Relaxed structures: MgSn3Zn2O6

In MgSn3Zn2O6, every Mg atom was replaced by Ca, Cu or Cd. Each began in the structure of MgSn3Zn2O6, and the atoms and the lattice relaxed within its symmetry.

MgSn3Zn2O6 (Cmm2), unstable to distortion according to a learned potential, relaxed in rev-vdW-DF2 (VASP):
{"group": "Cmm2", "cell": {"a": 5.52, "b": 16.519, "c": 4.762}, "sites": [["Mg", "2b", 0, 0.5, 0.0657], ["O", "4c", 0.25, 0.25, 0.0073], ["O", "8f", 0.2483, 0.0833, 0.9827], ["Sn", "2a", 0, 0, 0.746], ["Sn", "4e", 0, 0.1626, 0.2278], ["Zn", "4e", 0, 0.3309, 0.8938]]}

CaSn3Zn2O6 (Cmm2), unstable to distortion according to a learned potential, relaxed in rev-vdW-DF2 (VASP):
{"group": "Cmm2", "cell": {"a": 5.538, "b": 16.676, "c": 4.583}, "sites": [["Ca", "2b", 0, 0.5, 0.21], ["O", "4c", 0.25, 0.25, 0.9799], ["O", "8f", 0.2448, 0.0851, 0.9756], ["Sn", "2a", 0, 0, 0.7484], ["Sn", "4e", 0, 0.1668, 0.2166], ["Zn", "4e", 0, 0.3329, 0.873]]}

CuSn3Zn2O6 (Cmm2), spin-polarized, unstable to distortion according to a learned potential, relaxed in rev-vdW-DF2 (VASP):
{"group": "Cmm2", "cell": {"a": 5.491, "b": 16.407, "c": 4.737}, "sites": [["Cu", "2b", 0, 0.5, 0.0389], ["O", "4c", 0.25, 0.25, 0.0214], ["O", "8f", 0.2487, 0.0829, 0.9785], ["Sn", "2a", 0, 0, 0.7327], ["Sn", "4e", 0, 0.1607, 0.2396], ["Zn", "4e", 0, 0.3302, 0.8961]]}

CdSn3Zn2O6 (Cmm2), unstable to distortion according to a learned potential, relaxed in rev-vdW-DF2 (VASP):
{"group": "Cmm2", "cell": {"a": 5.533, "b": 16.672, "c": 4.573}, "sites": [["Cd", "2b", 0, 0.5, 0.1851], ["O", "4c", 0.25, 0.25, 0.9883], ["O", "8f", 0.2411, 0.0861, 0.9741], ["Sn", "2a", 0, 0, 0.7432], ["Sn", "4e", 0, 0.1669, 0.2255], ["Zn", "4e", 0, 0.3324, 0.8738]]}

CdSn3Zn2O6 (Cmm2), held on the lattice of MgSn3Zn2O6, relaxed in r2SCAN+D3(BJ) (VASP):
{"group": "Cmm2", "cell": {"a": 5.446, "b": 16.338, "c": 4.667}, "sites": [["Cd", "2b", 0, 0.5, 0.1926], ["O", "4c", 0.25, 0.25, 0.9887], ["O", "8f", 0.2399, 0.0857, 0.9746], ["Sn", "2a", 0, 0, 0.7501], ["Sn", "4e", 0, 0.167, 0.2183], ["Zn", "4e", 0, 0.3328, 0.8726]]}

CdSn3Zn2O6 (Cmm2), held on the lattice of MgSn3Zn2O6, relaxed in rev-vdW-DF2 (VASP):
{"group": "Cmm2", "cell": {"a": 5.52, "b": 16.519, "c": 4.761}, "sites": [["Cd", "2b", 0, 0.5, 0.178], ["O", "4c", 0.25, 0.25, 0.992], ["O", "8f", 0.2401, 0.086, 0.974], ["Sn", "2a", 0, 0, 0.7485], ["Sn", "4e", 0, 0.1664, 0.2197], ["Zn", "4e", 0, 0.3323, 0.8771]]}
